Crystal record: TiVSi4 (Amm2)

The starting structure is that of TiSi2 (Cmcm), with 1/2 of the Ti replaced by V in one ordered arrangement.

We optimised the atoms and lattice with plane-wave PBE, keeping the symmetry. For comparison we relaxed it with the machine-learned potential PET-OMAD-S and r2SCAN.

Computing times, on virtual CPUs of a shared Intel Xeon (Granite Rapids) server
Method | k-points | One run
PBE | 10×10×10 | 91 s on 1 CPU
r2SCAN | 10×10×10 | 2.1 min on 1 CPU
PET-OMAD-S | n/a | under 1 s on 1 CPU
One run is the wall time to compute the 6-atom cell from scratch, at fixed geometry with those k-points, plus any analysis of its bands, orbitals and charges, which differs between methods.

The density of states is a broadened average over interpolated bands, and can be 20% or more from the value at the Fermi level itself.

data_TiVSi4
_symmetry_space_group_name_H-M 'Amm2'
_symmetry_Int_Tables_number 38
_cell_length_a 3.569
_cell_length_b 3.487
_cell_length_c 13.227
_cell_angle_alpha 90
_cell_angle_beta 90
_cell_angle_gamma 90
loop_
_atom_site_label
_atom_site_fract_x
_atom_site_fract_y
_atom_site_fract_z
Si1 0.5 0 0.437
Si2 0 0 0.5582
Si3 0.5 0 0.7535
Si4 0 0 0.2518
Ti1 0.5 0 0.1039
V1 0 0 0.8956

Formation energy (eV/atom): PBE gives −0.422, PET-OMAD-S gives −0.541, r2SCAN gives −0.404
Volume per atom (Å³): PBE gives 13.71, PET-OMAD-S gives 13.34, r2SCAN gives 13.48
Bulk modulus (GPa): PET-OMAD-S gives 145
Density of states at E_F (states/eV per atom): PBE gives 0.53, r2SCAN gives 0.44

It has no band gap in PBE, and the states at the Fermi level are mainly V d and Ti d.

At 0 K, PET-OMAD-S finds no imaginary vibration in a supercell of 24 atoms.